Relaxed structures: ZrRhNiCu

A uniaxial stress strained ZrRhNiCu along [001]. Positive strain is tensile. Indices refer to the conventional cell of the ordered crystal (Pmmm). On the tetragonal axes of the simpler crystal in which Ni and Cu aren't told apart, [001] is of the type <001>. The atoms and the rest of the lattice relaxed, so that the only stress is the imposed one.

ZrRhNiCu (Pmmm), relaxed in SG4 (VASP):
{"group": "Pmmm", "cell": {"a": 3.6, "b": 3.88, "c": 3.954}, "sites": [["Cu", "1g", 0, 0.5, 0.5], ["Ni", "1d", 0.5, 0, 0.5], ["Rh", "1f", 0.5, 0.5, 0], ["Zr", "1a", 0, 0, 0]]}

ZrRhNiCu (Pmmm), +1.5% uniaxial strain along [001], relaxed in r2SCAN (our DFT code):
{"group": "Pmmm", "cell": {"a": 3.59, "b": 3.882, "c": 4.045}, "sites": [["Cu", "1g", 0, 0.5, 0.5], ["Ni", "1d", 0.5, 0, 0.5], ["Rh", "1f", 0.5, 0.5, 0], ["Zr", "1a", 0, 0, 0]]}

ZrRhNiCu (Pmmm), +1.5% uniaxial strain along [001], relaxed in PBEsol (our DFT code):
{"group": "Pmmm", "cell": {"a": 3.579, "b": 3.859, "c": 4.009}, "sites": [["Cu", "1g", 0, 0.5, 0.5], ["Ni", "1d", 0.5, 0, 0.5], ["Rh", "1f", 0.5, 0.5, 0], ["Zr", "1a", 0, 0, 0]]}

ZrRhNiCu (Pmmm), +1.5% uniaxial strain along [001], relaxed in SG4 (VASP):
{"group": "Pmmm", "cell": {"a": 3.58, "b": 3.866, "c": 4.014}, "sites": [["Cu", "1g", 0, 0.5, 0.5], ["Ni", "1d", 0.5, 0, 0.5], ["Rh", "1f", 0.5, 0.5, 0], ["Zr", "1a", 0, 0, 0]]}

ZrRhNiCu (Pmmm), +1.5% uniaxial strain along [001], relaxed in HSE06 (our DFT code):
{"group": "Pmmm", "cell": {"a": 3.568, "b": 3.879, "c": 4.069}, "sites": [["Cu", "1g", 0, 0.5, 0.5], ["Ni", "1d", 0.5, 0, 0.5], ["Rh", "1f", 0.5, 0.5, 0], ["Zr", "1a", 0, 0, 0]]}

ZrRhNiCu (Pmmm), +3% uniaxial strain along [001], relaxed in r2SCAN (our DFT code):
{"group": "Pmmm", "cell": {"a": 3.573, "b": 3.87, "c": 4.105}, "sites": [["Cu", "1g", 0, 0.5, 0.5], ["Ni", "1d", 0.5, 0, 0.5], ["Rh", "1f", 0.5, 0.5, 0], ["Zr", "1a", 0, 0, 0]]}

ZrRhNiCu (Pmmm), +3% uniaxial strain along [001], relaxed in PBEsol (our DFT code):
{"group": "Pmmm", "cell": {"a": 3.561, "b": 3.846, "c": 4.068}, "sites": [["Cu", "1g", 0, 0.5, 0.5], ["Ni", "1d", 0.5, 0, 0.5], ["Rh", "1f", 0.5, 0.5, 0], ["Zr", "1a", 0, 0, 0]]}

ZrRhNiCu (Pmmm), +3% uniaxial strain along [001], relaxed in SG4 (VASP):
{"group": "Pmmm", "cell": {"a": 3.562, "b": 3.854, "c": 4.073}, "sites": [["Cu", "1g", 0, 0.5, 0.5], ["Ni", "1d", 0.5, 0, 0.5], ["Rh", "1f", 0.5, 0.5, 0], ["Zr", "1a", 0, 0, 0]]}

ZrRhNiCu (Pmmm), +3% uniaxial strain along [001], relaxed in HSE06 (our DFT code):
{"group": "Pmmm", "cell": {"a": 3.548, "b": 3.869, "c": 4.129}, "sites": [["Cu", "1g", 0, 0.5, 0.5], ["Ni", "1d", 0.5, 0, 0.5], ["Rh", "1f", 0.5, 0.5, 0], ["Zr", "1a", 0, 0, 0]]}

ZrRhNiCu (Pmmm), +4.5% uniaxial strain along [001], relaxed in r2SCAN (our DFT code):
{"group": "Pmmm", "cell": {"a": 3.557, "b": 3.858, "c": 4.165}, "sites": [["Cu", "1g", 0, 0.5, 0.5], ["Ni", "1d", 0.5, 0, 0.5], ["Rh", "1f", 0.5, 0.5, 0], ["Zr", "1a", 0, 0, 0]]}

ZrRhNiCu (Pmmm), +4.5% uniaxial strain along [001], relaxed in PBEsol (our DFT code):
{"group": "Pmmm", "cell": {"a": 3.544, "b": 3.836, "c": 4.127}, "sites": [["Cu", "1g", 0, 0.5, 0.5], ["Ni", "1d", 0.5, 0, 0.5], ["Rh", "1f", 0.5, 0.5, 0], ["Zr", "1a", 0, 0, 0]]}

ZrRhNiCu (Pmmm), +4.5% uniaxial strain along [001], relaxed in SG4 (VASP):
{"group": "Pmmm", "cell": {"a": 3.545, "b": 3.844, "c": 4.132}, "sites": [["Cu", "1g", 0, 0.5, 0.5], ["Ni", "1d", 0.5, 0, 0.5], ["Rh", "1f", 0.5, 0.5, 0], ["Zr", "1a", 0, 0, 0]]}

ZrRhNiCu (Pmmm), +4.5% uniaxial strain along [001], relaxed in HSE06 (our DFT code):
{"group": "Pmmm", "cell": {"a": 3.528, "b": 3.86, "c": 4.189}, "sites": [["Cu", "1g", 0, 0.5, 0.5], ["Ni", "1d", 0.5, 0, 0.5], ["Rh", "1f", 0.5, 0.5, 0], ["Zr", "1a", 0, 0, 0]]}

ZrRhNiCu (Pmmm), +4.5% uniaxial strain along [001], other dimensions held, relaxed in r2SCAN (our DFT code):
{"group": "Pmmm", "cell": {"a": 3.61, "b": 3.897, "c": 4.165}, "sites": [["Cu", "1g", 0, 0.5, 0.5], ["Ni", "1d", 0.5, 0, 0.5], ["Rh", "1f", 0.5, 0.5, 0], ["Zr", "1a", 0, 0, 0]]}

ZrRhNiCu (Pmmm), +4.5% uniaxial strain along [001], other dimensions held, relaxed in PBEsol (our DFT code):
{"group": "Pmmm", "cell": {"a": 3.599, "b": 3.873, "c": 4.127}, "sites": [["Cu", "1g", 0, 0.5, 0.5], ["Ni", "1d", 0.5, 0, 0.5], ["Rh", "1f", 0.5, 0.5, 0], ["Zr", "1a", 0, 0, 0]]}

ZrRhNiCu (Pmmm), +4.5% uniaxial strain along [001], other dimensions held, relaxed in SG4 (VASP):
{"group": "Pmmm", "cell": {"a": 3.6, "b": 3.88, "c": 4.132}, "sites": [["Cu", "1g", 0, 0.5, 0.5], ["Ni", "1d", 0.5, 0, 0.5], ["Rh", "1f", 0.5, 0.5, 0], ["Zr", "1a", 0, 0, 0]]}

ZrRhNiCu (Pmmm), +4.5% uniaxial strain along [001], other dimensions held, relaxed in HSE06 (our DFT code):
{"group": "Pmmm", "cell": {"a": 3.588, "b": 3.89, "c": 4.189}, "sites": [["Cu", "1g", 0, 0.5, 0.5], ["Ni", "1d", 0.5, 0, 0.5], ["Rh", "1f", 0.5, 0.5, 0], ["Zr", "1a", 0, 0, 0]]}
